Tetragonal Hf3NbRh2 from first principles

Hf3NbRh2 was modelled from Hf3TaRh2 (P4/mmm) by replacing Ta by Nb.

Method
We optimised the atoms and lattice with plane-wave PBEsol in our DFT code, keeping the symmetry. For comparison we relaxed it with the hybrid HSE06 (our DFT code).

Computing times, on virtual CPUs of a shared AMD EPYC server
Method | k-points | One run
PBEsol (our DFT code) | 11×11×4 | 41 s on 1 CPU
r2SCAN (our DFT code) | 11×11×4 | 61 s on 1 CPU
HSE06 (our DFT code) | 9×9×3 | 83 s on 4 CPUs
One run is the wall time to compute the 6-atom cell from scratch, at fixed geometry with those k-points, plus any analysis of its bands, orbitals and charges, which differs between methods.

The plasma energy is the unscreened one, from the bands' slopes on the Fermi surface, which was sampled on a fine grid of its own, and not on the k-mesh. It is not the plasmon's energy, which is shifted by transitions between bands. Among metals that have been measured, Drude fits to optical data mostly come within 10% of such values for simple and noble metals. They are up to about 40% lower for transition metals and their compounds, and lower still for strongly correlated ones. The mean over directions is a root mean square, and can be far from the value in any one direction: here the values in the basal plane and along c differ by a factor of up to 1.9. Spin-orbit coupling can matter with Hf: in tests on metals with 5d elements, it lowered the plasma energy by 5% typically and 17% at most. The product ρλ of resistivity and mean free path follows from the Fermi surface alone, which was sampled on a fine grid of its own, and not on the k-mesh. It assumes one mean free path λ for all electrons, and gives neither ρ nor λ by itself. The smaller it is, the less resistivity a thin film's or wire's surfaces add. As a guide to real films it is rough: among metals that have been measured, fits to resistivity against thickness match it for some, and are larger for most, at times tenfold. The mean over directions is a harmonic one, and can be far from the value in any one direction: here the values in the basal plane and along c differ by a factor of up to 3.4. Spin-orbit coupling can matter with Hf: in tests on W and Pt, it raised ρλ by 10 to 25%. HSE06 tends to make a metal's bands too wide and its moments too large, so a GGA is often nearer to measurement.

Structure
The crystal is tetragonal, P4/mmm (No. 123), with a = 3.273 Å, c = 9.866 Å. Its sites are Rh 2h (1/2, 1/2, 0.155); Hf 1a (0, 0, 0), 2g (0, 0, 0.324); Nb 1d (1/2, 1/2, 1/2).

Properties
Formation energy (eV/atom): PBEsol gives −0.574, HSE06 gives −0.681
Volume per atom (Å³): PBEsol gives 17.61, HSE06 gives 18.08
Drude plasma energy (mean over directions), in eV: PBEsol gives 4.52
Resistivity times mean free path, ρλ (mean over directions), in 10⁻¹⁶ Ω m²: PBEsol gives 11.6

It has no band gap in PBEsol. It has none in HSE06 either. VdW-DF2 in the program VASP disagrees on the volume per atom, giving 19.37 Å³.

Stability
At 0 K, PBEsol in the program VASP finds no imaginary vibration at the zone centre.